Relaxed structures: LaCuO3

In LaCuO3, one Cu atom in 8 was replaced by P, As or Bi. All runs used one cell of 40 atoms, in which the atoms and the lattice relaxed.

P substituting for Cu in LaCuO3 (R-3c), 1 in 8, relaxed in r2SCAN:
{"group": "R-3", "cell": {"a": 10.988, "c": 13.151}, "sites": [["Cu", "3b", 0, 0, 0.5], ["Cu", "9d", 0, 0.5, 0.5], ["Cu", "9e", 0, 0.5, 0], ["La", "6c", 0, 0, 0.2467], ["La", "18f", 0.0067, 0.5, 0.2511], ["O", "18f", 0.0023, 0.2277, 0.753], ["O", "18f", 0.0058, 0.7307, 0.749], ["O", "18f", 0.0328, 0.8919, 0.9251], ["O", "18f", 0.0659, 0.1681, 0.417], ["P", "3a", 0, 0, 0]]}

P substituting for Cu in LaCuO3 (R-3c), 1 in 8, relaxed in PBEsol:
{"group": "R-3", "cell": {"a": 10.949, "c": 13.031}, "sites": [["Cu", "3b", 0, 0, 0.5], ["Cu", "9d", 0, 0.5, 0.5], ["Cu", "9e", 0, 0.5, 0], ["La", "6c", 0, 0, 0.2473], ["La", "18f", 0.0072, 0.5, 0.2509], ["O", "18f", 0.0022, 0.226, 0.7523], ["O", "18f", 0.005, 0.7287, 0.7491], ["O", "18f", 0.0321, 0.8907, 0.9244], ["O", "18f", 0.0639, 0.1681, 0.4173], ["P", "3a", 0, 0, 0]]}

P substituting for Cu in LaCuO3 (R-3c), 1 in 8, relaxed in HSEsol (doubtful: the cells may differ in a second way, such as a distortion that only some of them made, so their differences needn't come from the stated change):
{"group": "R-3", "cell": {"a": 10.94, "c": 12.958}, "sites": [["Cu", "3b", 0, 0, 0.5], ["Cu", "9d", 0, 0.5, 0.5], ["Cu", "9e", 0, 0.5, 0], ["La", "6c", 0, 0, 0.2431], ["La", "18f", 0.0077, 0.5006, 0.2524], ["O", "18f", 0.008, 0.2271, 0.7546], ["O", "18f", 0.013, 0.7306, 0.7495], ["O", "18f", 0.024, 0.8873, 0.9248], ["O", "18f", 0.0714, 0.1759, 0.4154], ["P", "3a", 0, 0, 0]]}

P substituting for Cu in LaCuO3 (R-3c), 1 in 8, relaxed in HSE06 (doubtful: the cells may differ in a second way, such as a distortion that only some of them made, so their differences needn't come from the stated change):
{"group": "R-3", "cell": {"a": 11.074, "c": 13.075}, "sites": [["Cu", "3b", 0, 0, 0.5], ["Cu", "9d", 0, 0.5, 0.5], ["Cu", "9e", 0, 0.5, 0], ["La", "6c", 0, 0, 0.2413], ["La", "18f", 0.0086, 0.5009, 0.2529], ["O", "18f", 0.01, 0.2256, 0.7538], ["O", "18f", 0.0143, 0.7285, 0.7495], ["O", "18f", 0.0192, 0.8851, 0.9249], ["O", "18f", 0.0704, 0.1776, 0.4158], ["P", "3a", 0, 0, 0]]}

As substituting for Cu in LaCuO3 (R-3c), 1 in 8, relaxed in r2SCAN:
{"group": "R-3", "cell": {"a": 11.033, "c": 13.214}, "sites": [["As", "3a", 0, 0, 0], ["Cu", "3b", 0, 0, 0.5], ["Cu", "9d", 0, 0.5, 0.5], ["Cu", "9e", 0, 0.5, 0], ["La", "6c", 0, 0, 0.2488], ["La", "18f", 0.0105, 0.5009, 0.251], ["O", "18f", 0.0007, 0.775, 0.2458], ["O", "18f", 0.0074, 0.7303, 0.7459], ["O", "18f", 0.034, 0.8844, 0.9206], ["O", "18f", 0.0679, 0.1676, 0.4171]]}

As substituting for Cu in LaCuO3 (R-3c), 1 in 8, relaxed in PBEsol:
{"group": "R-3", "cell": {"a": 10.99, "c": 13.101}, "sites": [["As", "3a", 0, 0, 0], ["Cu", "3b", 0, 0, 0.5], ["Cu", "9d", 0, 0.5, 0.5], ["Cu", "9e", 0, 0.5, 0], ["La", "6c", 0, 0, 0.2495], ["La", "18f", 0.0112, 0.5009, 0.2509], ["O", "18f", 0.001, 0.7767, 0.2463], ["O", "18f", 0.0071, 0.7289, 0.7454], ["O", "18f", 0.0341, 0.883, 0.9196], ["O", "18f", 0.0666, 0.1675, 0.4174]]}

As substituting for Cu in LaCuO3 (R-3c), 1 in 8, relaxed in HSEsol (doubtful: the cells may differ in a second way, such as a distortion that only some of them made, so their differences needn't come from the stated change):
{"group": "R-3", "cell": {"a": 11.005, "c": 13.013}, "sites": [["As", "3a", 0, 0, 0], ["Cu", "3b", 0, 0, 0.5], ["Cu", "9d", 0, 0.5, 0.5], ["Cu", "9e", 0, 0.5, 0], ["La", "6c", 0, 0, 0.2441], ["La", "18f", 0.012, 0.5001, 0.2527], ["O", "18f", 0.0036, 0.224, 0.7552], ["O", "18f", 0.0197, 0.7333, 0.746], ["O", "18f", 0.0204, 0.8782, 0.9201], ["O", "18f", 0.0743, 0.1762, 0.4156]]}

As substituting for Cu in LaCuO3 (R-3c), 1 in 8, relaxed in HSE06 (doubtful: the cells may differ in a second way, such as a distortion that only some of them made, so their differences needn't come from the stated change):
{"group": "R-3", "cell": {"a": 11.134, "c": 13.139}, "sites": [["As", "3a", 0, 0, 0], ["Cu", "3b", 0, 0, 0.5], ["Cu", "9d", 0, 0.5, 0.5], ["Cu", "9e", 0, 0.5, 0], ["La", "6c", 0, 0, 0.2423], ["La", "18f", 0.0128, 0.5004, 0.2535], ["O", "18f", 0.006, 0.223, 0.7545], ["O", "18f", 0.016, 0.8763, 0.92], ["O", "18f", 0.0209, 0.7314, 0.7457], ["O", "18f", 0.0737, 0.1779, 0.416]]}

Bi substituting for Cu in LaCuO3 (R-3c), 1 in 8, relaxed in r2SCAN:
{"group": "R-3", "cell": {"a": 11.146, "c": 13.377}, "sites": [["Bi", "3a", 0, 0, 0], ["Cu", "3b", 0, 0, 0.5], ["Cu", "9d", 0, 0.5, 0.5], ["Cu", "9e", 0, 0.5, 0], ["La", "6c", 0, 0, 0.2548], ["La", "18f", 0.018, 0.5027, 0.2505], ["O", "18f", 0.0086, 0.7836, 0.244], ["O", "18f", 0.0108, 0.7285, 0.7383], ["O", "18f", 0.038, 0.8686, 0.9114], ["O", "18f", 0.0703, 0.1662, 0.4178]]}

Bi substituting for Cu in LaCuO3 (R-3c), 1 in 8, relaxed in PBEsol:
{"group": "R-3", "cell": {"a": 11.101, "c": 13.273}, "sites": [["Bi", "3a", 0, 0, 0], ["Cu", "3b", 0, 0, 0.5], ["Cu", "9d", 0, 0.5, 0.5], ["Cu", "9e", 0, 0.5, 0], ["La", "6c", 0, 0, 0.2547], ["La", "18f", 0.0189, 0.5024, 0.2509], ["O", "18f", 0.0087, 0.7849, 0.2437], ["O", "18f", 0.0117, 0.7282, 0.7369], ["O", "18f", 0.0366, 0.8661, 0.9103], ["O", "18f", 0.0704, 0.1664, 0.4178]]}

Bi substituting for Cu in LaCuO3 (R-3c), 1 in 8, relaxed in HSEsol (doubtful: the cells may differ in a second way, such as a distortion that only some of them made, so their differences needn't come from the stated change):
{"group": "R-3", "cell": {"a": 11.137, "c": 13.162}, "sites": [["Bi", "3a", 0, 0, 0], ["Cu", "3b", 0, 0, 0.5], ["Cu", "9d", 0, 0.5, 0.5], ["Cu", "9e", 0, 0.5, 0], ["La", "6c", 0, 0, 0.2556], ["La", "18f", 0.0187, 0.4991, 0.2498], ["O", "18f", 0.0163, 0.7898, 0.2495], ["O", "18f", 0.0273, 0.8674, 0.9073], ["O", "18f", 0.0342, 0.6304, 0.4074], ["O", "18f", 0.0749, 0.1767, 0.4169]]}

Bi substituting for Cu in LaCuO3 (R-3c), 1 in 8, relaxed in HSE06 (doubtful: the cells may differ in a second way, such as a distortion that only some of them made, so their differences needn't come from the stated change):
{"group": "R-3", "cell": {"a": 11.264, "c": 13.298}, "sites": [["Bi", "3a", 0, 0, 0], ["Cu", "3b", 0, 0, 0.5], ["Cu", "9d", 0, 0.5, 0.5], ["Cu", "9e", 0, 0.5, 0], ["La", "6c", 0, 0, 0.2546], ["La", "18f", 0.0192, 0.4986, 0.2505], ["O", "18f", 0.0147, 0.791, 0.2515], ["O", "18f", 0.0231, 0.8659, 0.9068], ["O", "18f", 0.0303, 0.6273, 0.4071], ["O", "18f", 0.0741, 0.179, 0.4176]]}
